Crystal record: RuNiGaAl (Pmmm)

The starting structure is a calculated one from the Alexandria database (agm005182145).

Method
The DFT code relaxed the cell in r2SCAN, with the DFT code's soft PAW datasets, plane waves to 500 eV, Gaussian smearing of 0.1 eV. A copy was also relaxed with the hybrid HSE06.

Computing times, on virtual CPUs of a shared AMD EPYC server
Method | k-points | One run
r2SCAN | 12×9×9 | 40 s on 1 CPU
r2SCAN+rVV10 | 12×9×9 | 24 s on 1 CPU
HSE06 | 10×7×7 | 53 s on 2 CPUs
PBEsol+DMFT (w2dynamics) | 16×12×12 | not given
One run is the wall time to compute the 4-atom cell from scratch, at fixed geometry with those k-points, plus any analysis of its bands, orbitals and charges, which differs between methods. DMFT's k-points and times are for primitive cells, which can have fewer atoms, and one run covers its bands and all the iterations of its loop.

The properties listed below are for a state with no moment on Ni. The plasma energy is the unscreened one, from the bands' slopes on the Fermi surface, which was sampled on a fine grid of its own, and not on the k-mesh. It is not the plasmon's energy, which is shifted by transitions between bands. Among metals that have been measured, Drude fits to optical data mostly come within 10% of such values for simple and noble metals. They are up to about 40% lower for transition metals and their compounds, and lower still for strongly correlated ones. The mean over directions is a root mean square. The resistivity is only the part that phonons cause in a perfect, ordered crystal, by the Boltzmann equation with harmonic phonons and no thermal expansion. In tests, half of 74 compounds measured 1.1 to 2 times r2SCAN's value, or 1.2 to 2.1 times PBEsol's, in part from their defects. A quarter measured more, carbides often several times as much, and a few about a third less than was computed. The mean over directions is the inverse of the mean conductivity, and is near a polycrystal's value. HSE06 tends to make a metal's bands too wide and its moments too large, so a GGA is often nearer to measurement.

Structure
The crystal is orthorhombic (Pmmm). Its primitive cell in JSON:
{"lattice_angstrom": [[3.0292, 0.0, 0.0], [0.0, 4.0704, 0.0], [0.0, 0.0, 4.0918]], "species": ["Al", "Ni", "Ga", "Ru"], "fractional": [[0.5, 0.0, 0.5], [0.0, 0.0, 0.0], [0.5, 0.5, 0.0], [0.0, 0.5, 0.5]]}

Properties
Property | Method and value
Formation energy (eV/atom) | r2SCAN gives −0.594, HSE06 gives −0.716
Volume per atom (Å³) | r2SCAN gives 12.61, HSE06 gives 12.56
Resistivity from phonons at 300 K (mean over directions), in μΩ cm | r2SCAN gives 5.67
Drude plasma energy (mean over directions), in eV | r2SCAN gives 4.83

It has no band gap in r2SCAN, and the states at the Fermi level are mainly Ru d and Ni d. It has none in HSE06 either. Dynamical mean-field theory (PBEsol+DMFT in w2dynamics; U = 8.5 eV and J = 0.93 eV on Ni d; U = 4.7 eV and J = 0.62 eV on Ru d) describes the paramagnet at 600 K. Such results depend on U and J. The paramagnet is a Fermi liquid. It has a mass enhancement of 1.2 and no large unscreened d moment.

Stability
At 0 K, r2SCAN finds no imaginary vibration in a supercell of 144 atoms.